Monoclinic Al5InN4As2 from first principles

Al5InN4As2 was built from In3P2As (Cm; itself made from InP by substitution) by replacing 83.3% of the In by Al in an ordered pattern, then replacing P by N.

Method
Structure relaxed by PBEsol in the program VASP. Relaxed separately: the machine-learned potential PET-OMat-S.

Computing times, on virtual CPUs of a shared server
Method | k-points | One run
PBEsol (VASP) | 8×8×4 | 3.8 min on 2 CPUs
PET-OMat-S | n/a | under 1 s on 1 CPU
One run is the wall time to compute the 12-atom cell from scratch, at fixed geometry with those k-points, plus any analysis of its bands, orbitals and charges, which differs between methods.

The density of states is a broadened average over interpolated bands, and can be 20% or more from the value at the Fermi level itself.

Structure
The crystal is monoclinic (Cm). Its primitive cell in extended XYZ format, in Å:
12
Lattice="0 -3.4517 0 -6.3826 1.7258 -0.0907 2.0998 0 -7.934" pbc="T T T"
N -2.486 0 -3.391
N -4.31 0 -0.12
N -3.846 -1.726 -5.922
N -0.544 -1.726 -5.247
As -5.237 -1.726 -2.948
As -1.141 -1.726 -0.595
Al -3.984 0 -2.023
Al -3.711 0 -6.934
Al 0.554 0 -5.129
Al -1.073 0 -2.169
Al -2.439 -1.726 -4.414
In -1.195 -1.726 -7.32

Properties
Property | Method and value
Formation energy (eV/atom) | PBEsol gives −0.592, PET-OMat-S gives −0.561
Volume per atom (Å³) | PBEsol gives 14.62, PET-OMat-S gives 14.97
Bulk modulus (GPa) | PET-OMat-S gives 112
Density of states within 0.4 eV of E_F (states/eV per atom) | PBEsol gives 0.05

It has no band gap in PBEsol, and the states at the Fermi level are mainly As p. Local-orbital LDA in the program CP2K disagrees on the formation energy, giving −0.762 eV/atom.

Stability
At 0 K, PET-OMat-S finds no imaginary vibration in a supercell of 24 atoms.